Relaxed structures: In2GaP2As

Films of In2GaP2As with (11-20) faces were cut to different thicknesses. Each has the bulk's composition, and bare surfaces. Indices refer to the conventional cell of the ordered crystal (P3m1). The in-plane lattice was held at the bulk's, and all atoms relaxed.

In2GaP2As (P3m1), relaxed in PBEsol (Quantum ESPRESSO):
{"group": "P3m1", "cell": {"a": 4.098, "c": 10.102}, "sites": [["As", "1a", 0, 0, 0.7641], ["Ga", "1a", 0, 0, 0.0062], ["In", "1b", "1/3", "2/3", 0.3266], ["In", "1c", "2/3", "1/3", 0.6647], ["P", "1b", "1/3", "2/3", 0.0741], ["P", "1c", "2/3", "1/3", 0.4143]]}

The (11-20) surface of In2GaP2As (P3m1), 4.1 Å film, relaxed in PBEsol (Quantum ESPRESSO):
12
Lattice="10.1025 0 0 0 7.0986 0 0 0 15.0504" pbc="T T F"
As 2.292 3.648 6.092
P 5.75 6.148 6.225
P 9.25 1.386 6.496
Ga 0.149 3.377 7.209
In 3.448 5.725 7.177
In 6.893 1.012 7.299
In 6.893 4.561 7.751
Ga 0.149 6.926 7.841
In 3.448 2.175 7.874
P 9.25 4.936 8.554
P 5.75 2.598 8.825
As 2.292 0.099 8.959

The (11-20) surface of In2GaP2As (P3m1), 6.2 Å film, relaxed in PBEsol (Quantum ESPRESSO):
18
Lattice="10.1025 0 0 0 7.0986 0 0 0 17.1007" pbc="T T F"
As 2.364 3.463 6.122
P 5.961 5.882 6.235
P 9.373 1.248 6.461
In 3.498 5.725 6.75
In 6.893 1.025 6.857
Ga 0.098 3.384 6.988
As 2.317 0.123 8.55
Ga 9.94 0.194 8.55
P 5.734 2.549 8.55
In 3.157 2.608 8.55
In 6.665 4.935 8.55
P 9.26 4.924 8.55
Ga 0.098 3.384 10.113
In 6.893 1.025 10.244
In 3.498 5.725 10.351
P 9.373 1.248 10.639
P 5.961 5.882 10.866
As 2.364 3.463 10.978

The (11-20) surface of In2GaP2As (P3m1), 8.2 Å film, relaxed in PBEsol (Quantum ESPRESSO):
24
Lattice="10.1025 0 0 0 7.0986 0 0 0 19.1511" pbc="T T F"
As 2.332 3.487 6.046
P 5.939 5.899 6.192
P 9.401 1.236 6.536
In 3.504 5.676 6.84
In 6.943 0.957 6.993
Ga 0.144 3.357 7.113
In 3.27 2.493 8.317
In 6.703 4.852 8.392
Ga 9.997 0.108 8.53
As 2.353 0.072 8.618
P 5.806 2.486 8.613
P 9.273 4.871 8.626
P 9.273 1.322 10.525
As 2.353 3.622 10.533
P 5.806 6.035 10.538
Ga 9.997 3.657 10.621
In 6.703 1.303 10.759
In 3.27 6.042 10.834
Ga 0.144 6.906 12.038
In 6.943 4.506 12.158
In 3.504 2.126 12.311
P 9.401 4.785 12.616
P 5.939 2.349 12.959
As 2.332 7.036 13.105
